Relaxed structures: CaCu4In

One point defect at a time was put into CaCu4In: Ca vacancy; Cu vacancy; Ca-on-In antisite. The perfect cell has 24 atoms. Its lattice was held, and the atoms relaxed.

A neutral Ca vacancy in CaCu4In (F-43m), 24-atom cell, relaxed in r2SCAN:
{"group": "P-43m", "cell": {"a": 7.186}, "sites": [["Ca", "3c", 0, 0.5, 0.5], ["Cu", "4e", 0.3768, 0.3768, 0.3768], ["Cu", "12i", 0.125, 0.125, 0.3747], ["In", "4e", 0.2205, 0.2205, 0.7795]]}

A neutral Ca vacancy in CaCu4In (F-43m), 24-atom cell, relaxed in PBEsol:
{"group": "P-43m", "cell": {"a": 7.136}, "sites": [["Ca", "3c", 0, 0.5, 0.5], ["Cu", "4e", 0.3766, 0.3766, 0.3766], ["Cu", "12i", 0.125, 0.125, 0.3748], ["In", "4e", 0.2221, 0.2221, 0.7779]]}

A neutral Cu vacancy in CaCu4In (F-43m), 24-atom cell, relaxed in r2SCAN:
{"group": "R3m", "cell": {"a": 10.162, "c": 12.446}, "sites": [["Ca", "3a", 0, 0, 0.0031], ["Ca", "9b", 0.1706, 0.3413, 0.331], ["Cu", "9b", 0.0833, 0.1667, 0.7984], ["Cu", "9b", 0.1629, 0.0815, 0.4576], ["Cu", "9b", 0.1686, 0.3372, 0.9589], ["Cu", "18c", 0.0828, 0.4146, 0.791], ["In", "3a", 0, 0, 0.2513], ["In", "9b", 0.1679, 0.3359, 0.5792]]}

A neutral Cu vacancy in CaCu4In (F-43m), 24-atom cell, relaxed in PBEsol:
{"group": "R3m", "cell": {"a": 10.092, "c": 12.36}, "sites": [["Ca", "3a", 0, 0, 0.0024], ["Ca", "9b", 0.1701, 0.3402, 0.3314], ["Cu", "9b", 0.0832, 0.1664, 0.7968], ["Cu", "9b", 0.1632, 0.0816, 0.4584], ["Cu", "9b", 0.1684, 0.3367, 0.9587], ["Cu", "18c", 0.0828, 0.4148, 0.7911], ["In", "3a", 0, 0, 0.2512], ["In", "9b", 0.1676, 0.3351, 0.5798]]}

A neutral Ca-on-In antisite in CaCu4In (F-43m), 24-atom cell, relaxed in r2SCAN:
{"group": "P-43m", "cell": {"a": 7.186}, "sites": [["Ca", "1b", 0.5, 0.5, 0.5], ["Ca", "4e", 0.2447, 0.2447, 0.7553], ["Cu", "4e", 0.1258, 0.1258, 0.1258], ["Cu", "12i", 0.1228, 0.3731, 0.3731], ["In", "3d", 0, 0, 0.5]]}

A neutral Ca-on-In antisite in CaCu4In (F-43m), 24-atom cell, relaxed in PBEsol:
{"group": "P-43m", "cell": {"a": 7.136}, "sites": [["Ca", "1b", 0.5, 0.5, 0.5], ["Ca", "4e", 0.245, 0.245, 0.755], ["Cu", "4e", 0.1256, 0.1256, 0.1256], ["Cu", "12i", 0.1228, 0.3731, 0.3731], ["In", "3d", 0, 0, 0.5]]}
